Orthorhombic Pt3Pd3Ge2Si from first principles

The starting structure is that of Pd2Ge (P-62m), with 1/2 of the Pd replaced by Pt and 1/3 of the Ge replaced by Si in one ordered arrangement.

Method
We optimised the atoms and lattice with plane-wave r2SCAN in our DFT code, keeping the symmetry. For comparison we relaxed it with the hybrid HSE06 (our DFT code), PBEsol (our DFT code) and the hybrid HISS+SOC (our DFT code).

Computing times, on virtual CPUs of a shared AMD EPYC server
Method | k-points | One run
r2SCAN (our DFT code) | 9×5×5 | 88 s on 1 CPU
r2SCAN (VASP) | 9×5×5 | not given
PBEsol (our DFT code) | 9×5×5 | 50 s on 1 CPU
r2SCAN+rVV10 (VASP) | 9×5×5 | not given
TM (VASP) | 9×5×5 | not given
HSE06 (our DFT code) | 9×5×5 | 88 s on 6 CPUs
HISS+SOC (our DFT code) | 9×5×5 | 4.8 min on 16 CPUs
One run is the wall time to compute the 9-atom cell from scratch, at fixed geometry with those k-points, plus any analysis of its bands, orbitals and charges, which differs between methods.

HSE06 tends to make a metal's bands too wide and its moments too large, so a GGA is often nearer to measurement. HISS+SOC tends to make a metal's bands too wide and its moments too large, so a GGA is often nearer to measurement. HISS is a doubly range-separated hybrid on PBE, with exact exchange only at middle range. The density of states is a broadened average over interpolated bands, and can be 20% or more from the value at the Fermi level itself.

Properties
Property | Method and value
Formation energy (eV/atom) | r2SCAN gives −0.542, HSE06 gives −0.724, PBEsol gives −0.578
Volume per atom (Å³) | r2SCAN gives 14.88, HSE06 gives 14.72, PBEsol gives 14.62, HISS+SOC gives 14.54
Bulk modulus (GPa) | PBEsol gives 206
Density of states at E_F (states/eV per atom) | r2SCAN gives 0.25, HSE06 gives 0.19, PBEsol gives 0.26, HISS+SOC gives 0.18
Shear modulus (GPa) | PBEsol gives 53
Debye temperature from elasticity (K) | PBEsol gives 271
Highest phonon at Γ (cm⁻¹) | PBEsol gives 351

It has no band gap in r2SCAN. It has none in HSE06 or HISS+SOC either.

Stability
At 0 K, PBEsol finds no imaginary vibration at the zone centre.

Structure
The crystal is orthorhombic, Amm2 (No. 38), with a = 3.566 Å, b = 11.442 Å, c = 6.564 Å. Its sites are Si 2b (1/2, 0, 0.993); Ge 4d (0, 0.3300, 0.000); Pd 2b (1/2, 0, 0.383), 4d (0, 0.1276, 0.132); Pt 4e (1/2, 0.3043, 0.313), 2a (0, 0, 0.734).